Crystal record: Ti3SeTe5 (P3m1)

Ti3SeTe5 was derived from Zr3SeTe5 (P3m1; itself made from ZrTe2 by substitution) by replacing Zr by Ti.

Method
The geometry is from rev-vdW-DF2 (VASP, 450 eV cutoff) under symmetry constraints. Single-point runs followed with the hybrid HSE06+D3(BJ) (VASP) and mBEEF (VASP). Values from r2SCAN+D3(BJ) (VASP) follow a separate relaxation.

Computing times, on virtual CPUs of a shared AMD EPYC server
Method | k-points | One run
rev-vdW-DF2 (VASP) | 9×9×2 | 2.9 min on 4 CPUs
r2SCAN+D3(BJ) (VASP) | 9×9×2 | 3.1 min on 4 CPUs
mBEEF (VASP) | 9×9×2 | 51 min on 1 CPU
HSE06+D3(BJ) (VASP) | 8×8×2 | 12 min on 16 CPUs
One run is the wall time to compute the 9-atom cell from scratch, at fixed geometry with those k-points, plus any analysis of its bands, orbitals and charges, which differs between methods. HSE06+D3(BJ) (VASP) takes its exact exchange from every second k-point along each axis.

HSE06+D3(BJ) tends to make a metal's bands too wide and its moments too large, so a GGA is often nearer to measurement. mBEEF is a meta-GGA that was fitted to molecules, solids and adsorption together. The density of states is a broadened average over interpolated bands, and can be 20% or more from the value at the Fermi level itself.

Structure
data_Ti3SeTe5
_symmetry_space_group_name_H-M 'P3m1'
_symmetry_Int_Tables_number 156
_cell_length_a 3.709
_cell_length_b 3.709
_cell_length_c 19.399
_cell_angle_alpha 90
_cell_angle_beta 90
_cell_angle_gamma 120
loop_
_atom_site_label
_atom_site_fract_x
_atom_site_fract_y
_atom_site_fract_z
Se1 0 0 0.9166
Ti1 0.3333 0.6667 0.9888
Ti2 0.3333 0.6667 0.3324
Ti3 0.3333 0.6667 0.6719
Te1 0 0 0.2426
Te2 0.6667 0.3333 0.0814
Te3 0 0 0.5821
Te4 0.6667 0.3333 0.4223
Te5 0.6667 0.3333 0.762

Properties
Property | rev-vdW-DF2 | HSE06+D3(BJ) | r2SCAN+D3(BJ) | mBEEF
Formation energy (eV/atom) | −0.790 | n/a | −0.907 | n/a
Volume per atom (Å³) | 25.68 | n/a | 26.19 | n/a
Density of states at E_F (states/eV per atom) | 0.49 | 0.26 | 0.41 | 0.42

It has no band gap in rev-vdW-DF2, and the states at the Fermi level are mainly Ti d. It has none in HSE06+D3(BJ) either.